Relaxed structures: AlCu

In AlCu, every Al atom was replaced by Ti or Ga. Each began in the structure of AlCu, and the atoms and the lattice relaxed within its symmetry.

AlCu (P3m1), relaxed in PBE (VASP):
{"group": "P3m1", "cell": {"a": 2.789, "c": 12.414}, "sites": [["Al", "1a", 0, 0, 0.2385], ["Al", "1c", "2/3", "1/3", 0.4246], ["Al", "1c", "2/3", "1/3", 0.7545], ["Cu", "1a", 0, 0, 0.5901], ["Cu", "1a", 0, 0, 0.915], ["Cu", "1c", "2/3", "1/3", 0.0773]]}

AlCu (P3m1), relaxed in PBEsol (GPAW):
{"group": "P3m1", "cell": {"a": 2.76, "c": 12.282}, "sites": [["Al", "1a", 0, 0, 0.2373], ["Al", "1c", "2/3", "1/3", 0.4253], ["Al", "1c", "2/3", "1/3", 0.7551], ["Cu", "1a", 0, 0, 0.5907], ["Cu", "1a", 0, 0, 0.9155], ["Cu", "1c", "2/3", "1/3", 0.0761]]}

TiCu (P3m1), unstable to distortion according to a learned potential, relaxed in PBE (VASP):
{"group": "P3m1", "cell": {"a": 2.776, "c": 13.245}, "sites": [["Cu", "1a", 0, 0, 0.5874], ["Cu", "1a", 0, 0, 0.9223], ["Cu", "1c", "2/3", "1/3", 0.075], ["Ti", "1a", 0, 0, 0.2407], ["Ti", "1c", "2/3", "1/3", 0.4169], ["Ti", "1c", "2/3", "1/3", 0.7576]]}

TiCu (P3m1), unstable to distortion according to a learned potential, relaxed in PBEsol (GPAW):
{"group": "P3m1", "cell": {"a": 2.676, "c": 13.451}, "sites": [["Cu", "1a", 0, 0, 0.5902], ["Cu", "1a", 0, 0, 0.9216], ["Cu", "1c", "2/3", "1/3", 0.072], ["Ti", "1a", 0, 0, 0.2363], ["Ti", "1c", "2/3", "1/3", 0.4222], ["Ti", "1c", "2/3", "1/3", 0.7577]]}

GaCu (P3m1), unstable to distortion according to a learned potential, relaxed in PBE (VASP):
{"group": "P3m1", "cell": {"a": 2.825, "c": 12.715}, "sites": [["Cu", "1a", 0, 0, 0.5969], ["Cu", "1a", 0, 0, 0.9151], ["Cu", "1c", "2/3", "1/3", 0.0694], ["Ga", "1a", 0, 0, 0.2322], ["Ga", "1c", "2/3", "1/3", 0.4292], ["Ga", "1c", "2/3", "1/3", 0.7572]]}

TiCu (P3m1), held on the lattice of AlCu, relaxed in PBE (VASP):
{"group": "P3m1", "cell": {"a": 2.789, "c": 12.414}, "sites": [["Cu", "1a", 0, 0, 0.5877], ["Cu", "1a", 0, 0, 0.9223], ["Cu", "1c", "2/3", "1/3", 0.0744], ["Ti", "1a", 0, 0, 0.2413], ["Ti", "1c", "2/3", "1/3", 0.418], ["Ti", "1c", "2/3", "1/3", 0.7563]]}
